Relaxed structures: ZrSn3Se8

In a sheet of ZrSn3Se8, every Zr atom was replaced by Ti, Mo or Hf. Each began in the structure of ZrSn3Se8, and the atoms and the in-plane lattice relaxed within its symmetry.

A sheet of ZrSn3Se8, relaxed in PBEsol:
12
Lattice="3.7664 0 0 0 13.2417 0 0 0 16.2716" pbc="T T F"
Se 1.883 1.065 6.524
Se 0 4.439 6.516
Se 1.883 7.701 6.566
Se 0 11.011 6.588
Sn 0 0 8.136
Sn 1.883 3.304 8.074
Zr 0 6.621 8.136
Sn 1.883 9.938 8.198
Se 0 2.231 9.683
Se 1.883 5.541 9.706
Se 1.883 12.177 9.748
Se 0 8.803 9.756

A sheet of TiSn3Se8, relaxed in PBEsol:
12
Lattice="3.7051 0 0 0 13.1074 0 0 0 16.2501" pbc="T T F"
Se 1.853 1.099 6.52
Se 0 10.903 6.533
Se 0 4.51 6.568
Se 1.853 7.527 6.617
Sn 0 0 8.125
Sn 1.853 3.313 8.117
Ti 0 6.554 8.125
Sn 1.853 9.795 8.133
Se 1.853 5.581 9.633
Se 0 2.204 9.718
Se 0 8.597 9.682
Se 1.853 12.009 9.73

A sheet of MoSn3Se8, spin-polarized, not the ground state, unstable to distortion according to a learned potential, relaxed in PBEsol:
12
Lattice="3.6519 0 0 0 13.3721 0 0 0 16.2634" pbc="T T F"
Se 0 11.217 6.462
Se 1.826 1.161 6.552
Se 1.826 7.714 6.632
Se 0 4.658 6.666
Sn 1.826 10.059 8.045
Sn 0 0 8.132
Mo 0 6.686 8.132
Sn 1.826 3.313 8.219
Se 1.826 5.658 9.632
Se 0 8.714 9.597
Se 1.826 12.211 9.711
Se 0 2.155 9.802

A sheet of HfSn3Se8, relaxed in PBEsol:
12
Lattice="3.7605 0 0 0 13.2156 0 0 0 16.2813" pbc="T T F"
Se 1.88 1.074 6.533
Se 0 4.446 6.536
Se 1.88 7.667 6.574
Se 0 10.993 6.58
Sn 0 0 8.141
Sn 1.88 3.305 8.099
Hf 0 6.608 8.141
Sn 1.88 9.91 8.183
Se 0 2.223 9.701
Se 1.88 5.549 9.707
Se 0 8.769 9.745
Se 1.88 12.141 9.748

A sheet of TiSn3Se8, held on the lattice of ZrSn3Se8, relaxed in PBEsol:
12
Lattice="3.7667 0 0 0 13.2384 0 0 0 16.2716" pbc="T T F"
Se 1.883 1.106 6.549
Se 0 4.548 6.602
Se 1.883 7.596 6.648
Se 0 11.008 6.559
Sn 0 0 8.136
Sn 1.883 3.345 8.131
Ti 0 6.619 8.136
Sn 1.883 9.893 8.14
Se 1.883 5.643 9.623
Se 0 2.231 9.712
Se 0 8.691 9.67
Se 1.883 12.132 9.723
